Computed properties of Ca2PbTe3 (P-3m1)

The starting structure is a calculated one from the Open Quantum Materials Database.

Method
Structure relaxed by r2SCAN in the program VASP. Relaxed separately: PBEsol (GPAW).

Computing times, on virtual CPUs of a shared AMD EPYC server
Method | k-points | One run
r2SCAN (VASP) | 6×6×2 | not given
PBEsol (GPAW) | 6×6×2 | 34 s on 2 CPUs
TASK (GPAW) | 6×6×2 | 5.3 min on 2 CPUs
mTASK (VASP) | 6×6×2 | not given
HSE06 (VASP) | 4×4×1 | not given
One run is the wall time to compute the 6-atom cell from scratch, at fixed geometry with those k-points, plus any analysis of its bands, orbitals and charges, which differs between methods.

Spin-orbit coupling is left out of the properties listed below, though the crystal holds Pb and Te. For the thermal conductivity, force constants were fitted to randomly displaced supercells, with k-meshes of their own, for the phonons' Boltzmann equation with three-phonon, four-phonon and isotope scattering. The crystal is perfect, ordered and at its 0 K volume, and conduction and scattering by electrons are left out. With r2SCAN or PBEsol, half of about 90 measured crystals came within a fifth and nine in ten within a factor of 2, not counting the softest and most anharmonic, for which no value is given. Heat that tunnels between modes is added, by Wigner's formula. Where no program gave Born charges under r2SCAN, PBEsol's were used, which in eleven tests changed a value by up to 4%. A learned potential lacks long-range dipole forces, and is typically 10 to 25% from DFT.

Structure
{"space_group": "P-3m1 (No. 164)", "abc_angstrom": [4.552, 4.552, 11.214], "angles": [90, 90, 120], "sites": [["Ca", "2d", 0.3333, 0.6667, 0.3366], ["Te", "1b", 0, 0, 0.5], ["Te", "2d", 0.6667, 0.3333, 0.1735], ["Pb", "1a", 0, 0, 0]]}

Stability
At 0 K, r2SCAN finds no imaginary vibration at the zone centre.

Properties
Band gap (eV): r2SCAN gives 2.08, PBEsol gives 1.50
Formation energy (eV/atom): r2SCAN gives −1.437, PBEsol gives −1.200
Volume per atom (Å³): r2SCAN gives 33.54, PBEsol gives 32.10
Mean lattice thermal conductivity at 300 K (W/(m K)): r2SCAN gives 1.70, PBEsol gives 2.18

In r2SCAN the valence edge is mainly Te p. mTASK in the program VASP disagrees on the band gap, giving 3.03 eV. TASK in the program GPAW disagrees on the band gap, giving 2.87 eV.